Relaxed structures: Ca6TiO8

One point defect at a time was put into Ca6TiO8: O vacancy (5-fold site); O interstitial; Cu interstitial. The perfect cell has 30 atoms. Its lattice was held, and the atoms relaxed.

Ca6TiO8 (Fm-3m), relaxed in vdW-DF3-opt2 (Quantum ESPRESSO):
{"group": "Fm-3m", "cell": {"a": 9.406}, "sites": [["Ca", "24d", 0, 0.25, 0.25], ["O", "8c", 0.25, 0.25, 0.25], ["O", "24e", 0, 0, 0.214], ["Ti", "4a", 0, 0, 0]]}

A neutral O vacancy (5-fold site) in Ca6TiO8 (Fm-3m), 30-atom cell, relaxed in PBEsol (GPAW):
{"group": "P4mm", "cell": {"a": 6.633, "c": 9.381}, "sites": [["Ca", "2c", 0, 0.5, 0.5002], ["Ca", "2c", 0, 0.5, 0.999], ["Ca", "4d", 0.2511, 0.2511, 0.2516], ["Ca", "4d", 0.253, 0.253, 0.7485], ["O", "1a", 0, 0, 0.2206], ["O", "1b", 0.5, 0.5, 0.2833], ["O", "1b", 0.5, 0.5, 0.7143], ["O", "2c", 0, 0.5, 0.2492], ["O", "2c", 0, 0.5, 0.75], ["O", "4d", 0.2117, 0.2117, 0.9982], ["O", "4d", 0.2874, 0.2874, 0.4989], ["Ti", "1a", 0, 0, 0.0107], ["Ti", "1b", 0.5, 0.5, 0.4993]]}

A neutral O vacancy (5-fold site) in Ca6TiO8 (Fm-3m), 30-atom cell, relaxed in r2SCAN (VASP):
{"group": "P4mm", "cell": {"a": 6.678, "c": 9.444}, "sites": [["Ca", "2c", 0, 0.5, 0.5001], ["Ca", "2c", 0, 0.5, 0.999], ["Ca", "4d", 0.2503, 0.2503, 0.2513], ["Ca", "4d", 0.2533, 0.2533, 0.7487], ["O", "1a", 0, 0, 0.221], ["O", "1b", 0.5, 0.5, 0.2851], ["O", "1b", 0.5, 0.5, 0.714], ["O", "2c", 0, 0.5, 0.2493], ["O", "2c", 0, 0.5, 0.7498], ["O", "4d", 0.2112, 0.2112, 0.9983], ["O", "4d", 0.2884, 0.2884, 0.4992], ["Ti", "1a", 0, 0, 0.0085], ["Ti", "1b", 0.5, 0.5, 0.4984]]}

A neutral O interstitial in Ca6TiO8 (Fm-3m), 30-atom cell, relaxed in PBEsol (GPAW):
31
Lattice="0 -4.6905 -4.6905 0 -4.6905 4.6905 -9.381 0 0" pbc="T T T"
O -0.005 -4.664 -2.68
O -2.344 -6.98 -2.354
Ca -0.008 -7.013 -2.366
Ca -2.385 -4.643 -2.394
O -7.042 -7.006 -2.343
Ca -4.688 -7.049 -2.251
Ca -7.028 -4.661 -2.348
O -4.699 -4.664 -1.955
Ti -0.007 -9.364 0
O -7.395 -9.349 0
O -4.308 -7.942 0
O -0.019 -7.344 0
Ca -7.153 -7.004 0
Ca -2.274 -6.968 0
O -4.923 -6.599 0
O -6.692 -4.616 0
O -2.715 -4.637 0
Ti -4.693 -4.476 0
O -4.685 -2.602 0
Ca -7.049 -2.283 0
Ca -2.318 -2.309 0
O -9.369 -1.995 0
O -1.956 -0.01 0
O -4.699 -4.664 1.955
O -7.042 -7.006 2.343
Ca -4.688 -7.049 2.251
Ca -7.028 -4.661 2.348
O -2.344 -6.98 2.354
Ca -0.008 -7.013 2.366
Ca -2.385 -4.643 2.394
O -0.005 -4.664 2.68

A neutral O interstitial in Ca6TiO8 (Fm-3m), 30-atom cell, relaxed in vdW-DF3-opt2 (Quantum ESPRESSO):
31
Lattice="0 -4.7032 -4.7032 0 -4.7032 4.7032 -9.4064 0 0" pbc="T T T"
O -0.005 -4.675 -2.685
O -2.352 -6.999 -2.36
Ca -0.008 -7.031 -2.371
Ca -7.047 -4.672 -2.355
Ca -2.391 -4.656 -2.4
Ca -4.702 -7.067 -2.257
O -7.061 -7.024 -2.349
O -4.712 -4.677 -1.959
O -7.413 -9.372 0
Ti -0.008 -9.388 0
O -4.314 -7.998 0
O -0.021 -7.36 0
Ca -7.171 -7.019 0
Ca -2.286 -6.987 0
O -4.932 -6.618 0
O -6.714 -4.626 0
O -2.719 -4.649 0
Ti -4.705 -4.483 0
O -4.697 -2.605 0
Ca -7.069 -2.288 0
Ca -2.322 -2.316 0
O -9.394 -2.003 0
O -1.96 -0.012 0
O -4.712 -4.677 1.959
Ca -4.702 -7.067 2.257
O -7.061 -7.024 2.349
O -2.352 -6.999 2.36
Ca -0.008 -7.031 2.371
Ca -7.047 -4.672 2.355
Ca -2.391 -4.656 2.4
O -0.005 -4.675 2.685

A neutral O interstitial in Ca6TiO8 (Fm-3m), 30-atom cell, relaxed in r2SCAN (VASP):
31
Lattice="0 -4.722 -4.722 0 -4.722 4.722 -9.444 0 0" pbc="T T T"
O -0.004 -4.693 -2.706
O -7.087 -7.052 -2.357
Ca -0.008 -7.058 -2.377
O -2.363 -7.029 -2.368
Ca -7.075 -4.692 -2.364
Ca -2.398 -4.675 -2.405
Ca -4.721 -7.095 -2.27
O -4.73 -4.693 -1.957
O -7.455 -9.412 0
Ti -0.007 -9.426 0
O -4.361 -8.013 0
O -0.018 -7.398 0
Ca -7.188 -7.055 0
Ca -2.301 -7.024 0
O -4.938 -6.632 0
O -2.739 -4.667 0
O -6.73 -4.644 0
Ti -4.725 -4.505 0
O -4.716 -2.627 0
Ca -7.099 -2.299 0
Ca -2.332 -2.324 0
O -9.433 -1.999 0
O -1.958 -0.007 0
O -4.73 -4.693 1.957
Ca -4.721 -7.095 2.27
O -7.087 -7.052 2.357
Ca -0.008 -7.058 2.377
O -2.363 -7.029 2.368
Ca -7.075 -4.692 2.364
Ca -2.398 -4.675 2.405
O -0.004 -4.693 2.706

A neutral Cu interstitial in Ca6TiO8 (Fm-3m), 30-atom cell, spin-polarized, relaxed in PBEsol (GPAW):
31
Lattice="0 -4.6905 -4.6905 0 -4.6905 4.6905 -9.381 0 0" pbc="T T T"
Ti -9.357 -4.687 -4.684
O -2.069 -4.687 -4.658
Cu -4.353 -4.687 -4.367
O -9.362 -4.687 -2.683
Ca -7.01 -4.687 -2.365
Ca -9.369 -7.038 -2.342
O -2.323 -7.04 -2.329
Ca -2.291 -4.687 -2.297
O -2.323 -2.333 -2.329
O -4.655 -4.687 -2.09
O 0.001 -7.376 0.005
Ca -7.015 -7.037 -0.006
Ca -2.333 -7.026 0.017
O -4.681 -6.667 -0.021
O -6.686 -4.687 -0.027
Ti -4.677 -4.687 0.012
O -2.674 -4.687 0.011
O -4.681 -2.706 -0.021
Ca -7.015 -2.336 -0.006
Ca -2.333 -2.347 0.017
O 0.001 -1.997 0.005
O -4.696 -4.687 1.946
Ca -9.369 -7.025 2.349
O -7.025 -7.024 2.339
Ca -7.029 -4.687 2.337
O -7.025 -2.349 2.339
Ca -4.669 -7.016 2.351
Ca -2.348 -4.687 2.368
Ca -4.669 -2.357 2.351
O -0.011 -4.687 2.693
O -7.421 -4.687 4.674

A neutral Cu interstitial in Ca6TiO8 (Fm-3m), 30-atom cell, spin-polarized, relaxed in r2SCAN (VASP) (doubtful):
31
Lattice="0 -4.722 -4.722 0 -4.722 4.722 -9.444 0 0" pbc="T T T"
Ti -9.417 -4.718 -4.714
O -2.129 -4.718 -4.67
Cu -4.296 -4.718 -4.374
O -9.425 -4.718 -2.709
Ca -7.046 -4.718 -2.391
O -2.34 -7.088 -2.339
Ca -2.294 -4.718 -2.291
O -2.34 -2.348 -2.339
O -4.67 -4.718 -2.113
O -0.008 -7.435 0.005
Ca -7.058 -7.084 -0.011
Ca -2.348 -7.066 0.022
O -4.71 -6.694 -0.025
O -6.73 -4.718 -0.039
Ti -4.707 -4.718 0.011
O -2.692 -4.718 0.02
O -4.71 -2.743 -0.025
Ca -7.058 -2.352 -0.011
Ca -2.348 -2.37 0.022
O -0.008 -2.002 0.005
O -4.734 -4.718 1.932
O -7.072 -7.07 2.35
Ca -7.079 -4.718 2.344
O -7.072 -2.366 2.35
Ca -9.434 -7.072 2.364
Ca -4.699 -7.061 2.368
Ca -2.374 -4.718 2.393
Ca -9.434 -2.365 2.364
Ca -4.699 -2.375 2.368
O -0.026 -4.718 2.722
O -7.514 -4.718 4.697
